Relaxed structures: ScCu2GaO4

Biaxial strain was applied to ScCu2GaO4 in the (0001) plane. Positive strain is tensile. The atoms and the rest of the lattice relaxed, so that the only stress is the imposed one.

ScCu2GaO4 (P312), relaxed in PBEsol (VASP):
{"group": "P312", "cell": {"a": 5.357, "c": 11.387}, "sites": [["Cu", "6l", 0.0076, 0.3512, 0.249], ["Ga", "1c", "1/3", "2/3", 0], ["Ga", "1d", "1/3", "2/3", 0.5], ["Ga", "1e", "2/3", "1/3", 0], ["O", "6l", 0.0148, 0.348, 0.4093], ["O", "6l", 0.349, 0, 0.088], ["Sc", "1a", 0, 0, 0], ["Sc", "1b", 0, 0, 0.5], ["Sc", "1f", "2/3", "1/3", 0.5]]}

ScCu2GaO4 (P312), -1.5% biaxial strain in the (0001) plane, relaxed in PBEsol (VASP):
{"group": "P312", "cell": {"a": 5.277, "c": 11.477}, "sites": [["Cu", "6l", 0.0079, 0.3522, 0.2489], ["Ga", "1c", "1/3", "2/3", 0], ["Ga", "1d", "1/3", "2/3", 0.5], ["Ga", "1e", "2/3", "1/3", 0], ["O", "6l", 0.0147, 0.3479, 0.4082], ["O", "6l", 0.3493, 0, 0.089], ["Sc", "1a", 0, 0, 0], ["Sc", "1b", 0, 0, 0.5], ["Sc", "1f", "2/3", "1/3", 0.5]]}

ScCu2GaO4 (P312), +1.5% biaxial strain in the (0001) plane, relaxed in PBEsol (VASP):
{"group": "P312", "cell": {"a": 5.437, "c": 11.298}, "sites": [["Cu", "6l", 0.3499, 0.0077, 0.751], ["Ga", "1c", "1/3", "2/3", 0], ["Ga", "1e", "2/3", "1/3", 0], ["Ga", "1f", "2/3", "1/3", 0.5], ["O", "6l", 0, 0.3486, 0.913], ["O", "6l", 0.3481, 0.0148, 0.5896], ["Sc", "1a", 0, 0, 0], ["Sc", "1b", 0, 0, 0.5], ["Sc", "1d", "1/3", "2/3", 0.5]]}

ScCu2GaO4 (P312), +3% biaxial strain in the (0001) plane, relaxed in PBEsol (VASP):
{"group": "P312", "cell": {"a": 5.518, "c": 11.21}, "sites": [["Cu", "6l", 0.0074, 0.348, 0.2491], ["Ga", "1c", "1/3", "2/3", 0], ["Ga", "1d", "1/3", "2/3", 0.5], ["Ga", "1e", "2/3", "1/3", 0], ["O", "6l", 0.0148, 0.348, 0.4115], ["O", "6l", 0.348, 0, 0.0861], ["Sc", "1a", 0, 0, 0], ["Sc", "1b", 0, 0, 0.5], ["Sc", "1f", "2/3", "1/3", 0.5]]}

ScCu2GaO4 (P312), +3% biaxial strain in the (0001) plane, other dimensions held, relaxed in PBEsol (VASP):
{"group": "P312", "cell": {"a": 5.518, "c": 11.387}, "sites": [["Cu", "6l", 0.0083, 0.3509, 0.2491], ["Ga", "1c", "1/3", "2/3", 0], ["Ga", "1d", "1/3", "2/3", 0.5], ["Ga", "1e", "2/3", "1/3", 0], ["O", "6l", 0.0002, 0.3481, 0.0868], ["O", "6l", 0.0145, 0.3478, 0.4109], ["Sc", "1a", 0, 0, 0], ["Sc", "1b", 0, 0, 0.5], ["Sc", "1f", "2/3", "1/3", 0.5]]}
